Crystal record: Zr4Cu (I4/mmm)

This crystal was modelled from Zr4Ag (I4/mmm) by replacing Ag by Cu.

Method
Structure relaxed by r2SCAN in a DFT program. Relaxed separately: the hybrid HSE06.

Computing times, on virtual CPUs of a shared AMD EPYC server
Method | k-points | One run
r2SCAN | 11×11×11 | 58 s on 1 CPU
r2SCAN+SOC | 11×11×11 | 74 s on 2 CPUs
HSE06 | 9×9×9 | 42 s on 8 CPUs
One run is the wall time to compute the 5-atom cell from scratch, at fixed geometry with those k-points, plus any analysis of its bands, orbitals and charges, which differs between methods.

The plasma energy is the unscreened one, from the bands' slopes on the Fermi surface, which was sampled on a fine grid of its own, and not on the k-mesh. It is not the plasmon's energy, which is shifted by transitions between bands. Among metals that have been measured, Drude fits to optical data mostly come within 10% of such values for simple and noble metals. They are up to about 40% lower for transition metals and their compounds, and lower still for strongly correlated ones. The mean over directions is a root mean square. The resistivity is only the part that phonons cause in a perfect, ordered crystal, by the Boltzmann equation with harmonic phonons and no thermal expansion. In tests, half of 74 compounds measured 1.1 to 2 times r2SCAN's value, or 1.2 to 2.1 times PBEsol's, in part from their defects. A quarter measured more, carbides often several times as much, and a few about a third less than was computed. The mean over directions is the inverse of the mean conductivity, and is near a polycrystal's value. HSE06 tends to make a metal's bands too wide and its moments too large, so a GGA is often nearer to measurement.

Structure
{"space_group": "I4/mmm (No. 139)", "abc_angstrom": [3.191, 3.191, 20.416], "angles": [90, 90, 90], "sites": [["Zr", "4e", 0, 0, 0.1944], ["Zr", "4e", 0, 0, 0.415], ["Cu", "2a", 0, 0, 0]]}

Properties
Method | Formation energy (eV/atom) | Volume per atom (Å³) | Resistivity from phonons at 300 K (mean over directions), in μΩ cm | Drude plasma energy (mean over directions), in eV
r2SCAN | −0.059 | 20.79 | 55.9 | 3.48
HSE06 | −0.031 | 20.92 | n/a | n/a

It has no band gap in r2SCAN, and the states at the Fermi level are mainly Zr d. It has none in HSE06 either.

Stability
At 0 K, r2SCAN finds no imaginary vibration in a supercell of 320 atoms.